Relaxed structures: Mo6PtAl

A uniaxial stress strained Mo6PtAl along [110]. Positive strain is tensile. The atoms and the rest of the lattice relaxed, so that the only stress is the imposed one.

Mo6PtAl (Pm-3), -3% uniaxial strain along [110], relaxed in PBEsol (VASP):
{"group": "P2/m", "cell": {"a": 4.905, "b": 4.964, "c": 4.906, "beta": 92.59}, "sites": [["Al", "1a", 0, 0, 0], ["Mo", "2j", 0.5, 0.2458, 0], ["Mo", "2m", 0.2458, 0, 0.5025], ["Mo", "2n", 0.0051, 0.5, 0.7548], ["Pt", "1h", 0.5, 0.5, 0.5]]}

Mo6PtAl (Pm-3), -1.5% uniaxial strain along [110], relaxed in PBEsol (VASP):
{"group": "P2/m", "cell": {"a": 4.923, "b": 4.952, "c": 4.923, "beta": 91.28}, "sites": [["Al", "1a", 0, 0, 0], ["Mo", "2j", 0.5, 0.2457, 0], ["Mo", "2m", 0.2457, 0, 0.5012], ["Mo", "2n", 0.0028, 0.5, 0.7546], ["Pt", "1h", 0.5, 0.5, 0.5]]}

Mo6PtAl (Pm-3), +1.5% uniaxial strain along [110], relaxed in PBEsol (VASP):
{"group": "P2/m", "cell": {"a": 4.961, "b": 4.931, "c": 4.963, "beta": 91.25}, "sites": [["Al", "1a", 0, 0, 0], ["Mo", "2k", 0, 0.2455, 0.5], ["Mo", "2m", 0.4988, 0, 0.7546], ["Mo", "2n", 0.2458, 0.5, 0.9973], ["Pt", "1h", 0.5, 0.5, 0.5]]}

Mo6PtAl (Pm-3), +3% uniaxial strain along [110], relaxed in PBEsol (VASP):
{"group": "P2/m", "cell": {"a": 4.983, "b": 4.921, "c": 4.984, "beta": 92.48}, "sites": [["Al", "1a", 0, 0, 0], ["Mo", "2j", 0.5, 0.2456, 0], ["Mo", "2m", 0.2454, 0, 0.5024], ["Mo", "2n", 0.0048, 0.5, 0.754], ["Pt", "1h", 0.5, 0.5, 0.5]]}

Mo6PtAl (Pm-3), +3% uniaxial strain along [110], other dimensions held, relaxed in PBEsol (VASP):
{"group": "P2/m", "cell": {"a": 5.016, "b": 4.942, "c": 5.016, "beta": 91.69}, "sites": [["Al", "1a", 0, 0, 0], ["Mo", "2j", 0.5, 0.2455, 0], ["Mo", "2m", 0.2452, 0, 0.5018], ["Mo", "2n", 0.0036, 0.5, 0.7539], ["Pt", "1h", 0.5, 0.5, 0.5]]}
